MnWF6 (R-3)

The starting structure is that of CrMoF6 (R-3), with Mo replaced by W and Cr replaced by Mn.

Method
PBE: plane-wave DFT (VASP), gave the structure
PET-OMat-S: machine-learned potential, relaxed for itself

Computing times, on virtual CPUs of a shared server
Method | k-points | One run
PBE (VASP) | 9×9×9 | 3.7 min on 4 CPUs
PET-OMat-S | n/a | under 1 s on 1 CPU
One run is the wall time to compute the 8-atom cell from scratch, at fixed geometry with those k-points, plus any analysis of its bands, orbitals and charges, which differs between methods.

The density of states is a broadened average over interpolated bands, and can be 20% or more from the value at the Fermi level itself. PBE often misses the gap of magnetic compounds like this one. The formation energy's elemental references include antiferromagnetic fcc Mn. The spins were started parallel, and another order may lie lower. The k-mesh alone can make changes of about 3% in the density of states, so its trend here is hardly resolved.

Properties
Property | PBE | PET-OMat-S
Formation energy (eV/atom) | −2.352 | n/a
Spin moment per atom (μB) | 0.38 | n/a
Volume per atom (Å³) | 16.50 | 16.66
Bulk modulus (GPa) | n/a | 12
Density of states at E_F (states/eV per atom) | 0.82 | n/a

It has no band gap in PBE, and the states at the Fermi level are mainly W d.

Stability
At 0 K, PET-OMat-S finds no imaginary vibration in a supercell of 64 atoms.

Structure
{"space_group": "R-3 (No. 148, hexagonal axes)", "abc_angstrom": [5.65, 5.65, 14.327], "angles": [90, 90, 120], "sites": [["F", "18f", 0.1087, 0.3456, 0.0856], ["Mn", "3a", 0, 0, 0], ["W", "3b", 0, 0, 0.5]]}